Magnetic moments of CaAgCoF6 (P-31c)

The starting structure is that of LiCaNiF6 (P-31c), with Ni replaced by Co, and Li replaced by Ag.

Method
VASP relaxed the atoms and the lattice in PBE+U, with PBE PAW potentials (F, Ca_pv, Co, Ag), a 520 eV cutoff, Gaussian smearing of 0.05 eV, U = 3.32 eV on Co d and 5×5×3 k-points along the computed cell's own vectors. r2SCAN was run once at that geometry, with no U, from the same starting spins. The spins are collinear and spin–orbit coupling is left out, so no moment has an orbital part. An atom's moment is the part within a sphere round it, so the atoms' moments needn't add up to the cell's. In a test, such moments on V to Ni lay typically 0.2 to 0.4 μB from measured ordered moments. In a test, a search of spin orders like the one below ended with antiparallel spins for three in four known antiferromagnets, and with parallel ones for seven in eight ferromagnets.

Computing times, on virtual CPUs of a shared Intel Xeon server
Method | k-points | Work | Runs | Total CPU time
PBE+U (VASP) | 5×5×3 | 1 cell of 18 atoms, relaxed | 9 | 3.7 h
r2SCAN (VASP) | 5×5×3 | 1 cell of 18 atoms, fixed geometry | 1 | 90 min
A total includes any relaxation, mostly from another method's geometry, and further runs for band edges, spin states, other properties or references, whose cells and meshes can differ.

A machine-learned potential finds that the relaxed structure, once disturbed, distorts and gains about 7 meV per atom or more. The PBE+U formation energy is against the pure elements, each relaxed by the same method but with no U on Co. It includes the fitted corrections of Wang et al. (2021) that the Materials Project uses: −0.462 eV for each F and −1.638 eV for each Co. In a test on known compounds, such values lay typically 0.05 eV per atom from measured enthalpies, and over 0.18 in one case of ten. It doesn't show whether the crystal is stable against other compounds.

Results
Property | Method and value
Net spin moment of the 18-atom cell | PBE+U gives 8.00 μB, r2SCAN gives 8.00 μB
Formation energy | PBE+U gives −2.650 eV/atom
Volume | PBE+U gives 14.58 Å³ per atom

In PBE+U the state given has parallel spins, and a gap at the computed k-points. Its spins started with sizes of 4 μB on Co. The crystal was first relaxed from a start with parallel spins, and one other pattern of signs was then tried at that geometry. The first state is the one given. The other had antiparallel spins that cancel, and lay within 1 meV per atom of Co of it, above or below. So small a difference leaves the true order open. The same was done from low starting moments on Co, which ended 49 meV per atom higher, with no moment on Co. The relaxation kept the symmetry of the atoms and their starting spins. Any distortions of under 0.02 Å were then averaged out.

Structure
The crystal is trigonal (P-31c). Its 18-atom cell in extended XYZ format, in Å:
18
Lattice="5.6839 0 0 -2.8419 4.9224 0 0 0 9.3831" pbc="T T T"
F 1.919 0.322 1.248
F 1.604 3.421 5.939
F -0.923 4.601 5.939
F -0.681 1.823 5.939
F 3.523 3.1 3.444
F 4.446 1.501 1.248
F 2.161 3.1 1.248
F 3.765 0.322 3.444
F -1.604 3.421 8.136
F 1.238 1.501 3.444
F 0.923 4.601 8.136
F 0.681 1.823 8.136
Ca 0 0 0
Ca 0 0 4.692
Co 0 3.282 7.037
Co 2.842 1.641 2.346
Ag 0 3.282 2.346
Ag 2.842 1.641 7.037

Spin moments in μB, in the same order of atoms:
PBE+U: 0.10 0.10 0.10 0.10 0.10 0.10 0.10 0.10 0.10 0.10 0.10 0.10 0.02 0.02 3.24 3.24 0.07 0.07
r2SCAN: 0.11 0.11 0.11 0.11 0.11 0.11 0.11 0.11 0.11 0.11 0.11 0.11 0.02 0.02 3.15 3.15 0.13 0.13